Relaxed structures: PdNi

One point defect at a time was put into PdNi: Pd-on-Ni antisite (next to 7 Ni and 5 Pd); Pd-on-Ni antisite (next to 5 Ni and 7 Pd); Pd vacancy (next to 10 Ni and 2 Pd). The perfect cell has 24 atoms. Its lattice was held, and the atoms relaxed.

A neutral Pd-on-Ni antisite (next to 7 Ni and 5 Pd) in PdNi (C2/m), 24-atom cell, spin-polarized, relaxed in PBEsol:
24
Lattice="4.3723 -3.9912 -0.0959 -4.3723 -3.9912 0.0959 1.7868 0 -8.7121" pbc="T T T"
Pd 3.78 -3.991 -7.742
Ni -0.596 -5.311 -7.638
Ni -0.596 -2.672 -7.638
Ni 1.28 -6.61 -6.584
Ni 1.249 -3.991 -6.597
Ni 1.28 -1.372 -6.584
Pd 3.237 -5.339 -5.575
Pd 3.237 -2.643 -5.575
Pd -1.13 -3.991 -5.544
Pd 0.905 -5.316 -4.341
Pd -3.46 -3.991 -4.27
Pd 0.905 -2.666 -4.341
Pd -1.429 -5.313 -3.061
Pd 2.944 -3.991 -3.147
Pd -1.429 -2.669 -3.061
Ni 0.556 -6.658 -2.139
Ni 0.564 -3.991 -2.12
Ni 0.556 -1.324 -2.139
Ni 2.338 -5.357 -1.1
Ni 2.338 -2.625 -1.1
Ni -2.034 -3.991 -0.971
Pd -0.062 -5.338 -0.042
Pd -0.062 -2.645 -0.042
Pd -4.351 -3.991 0.066

A neutral Pd-on-Ni antisite (next to 5 Ni and 7 Pd) in PdNi (C2/m), 24-atom cell, spin-polarized, relaxed in PBEsol:
24
Lattice="4.3723 -3.9912 -0.0959 -4.3723 -3.9912 0.0959 1.7868 0 -8.7121" pbc="T T T"
Ni -0.64 -5.371 -7.661
Ni 3.764 -3.991 -7.739
Ni -0.64 -2.612 -7.661
Ni 1.243 -6.661 -6.61
Pd 1.237 -3.991 -6.622
Ni 1.243 -1.321 -6.61
Pd 3.277 -5.34 -5.602
Pd 3.277 -2.643 -5.602
Pd -1.165 -3.991 -5.526
Pd 0.92 -5.332 -4.316
Pd -3.452 -3.991 -4.252
Pd 0.92 -2.651 -4.316
Pd 2.959 -3.991 -3.153
Pd -1.415 -5.318 -3.032
Pd -1.415 -2.664 -3.032
Ni 0.576 -6.675 -2.13
Ni 0.579 -3.991 -2.139
Ni 0.576 -1.307 -2.13
Ni 2.339 -5.305 -1.062
Ni 2.339 -2.677 -1.062
Ni -2.044 -3.991 -0.935
Pd -0.032 -5.339 -0.089
Pd 4.345 -3.991 -0.108
Pd -0.032 -2.643 -0.089

A neutral Pd vacancy (next to 10 Ni and 2 Pd) in PdNi (C2/m), 24-atom cell, spin-polarized, relaxed in PBEsol:
{"group": "C2/m", "cell": {"a": 8.747, "b": 7.982, "c": 8.893, "beta": 102.85}, "sites": [["Ni", "4i", 0.0157, 0.5, 0.7588], ["Ni", "4i", 0.248, 0, 0.8866], ["Ni", "8j", 0.0149, 0.1589, 0.7651], ["Ni", "8j", 0.2491, 0.336, 0.8865], ["Pd", "2c", 0, 0, 0.5], ["Pd", "4g", 0, 0.3264, 0], ["Pd", "4h", 0, 0.3324, 0.5], ["Pd", "4i", 0.2368, 0, 0.3564], ["Pd", "8j", 0.2364, 0.333, 0.3542]]}
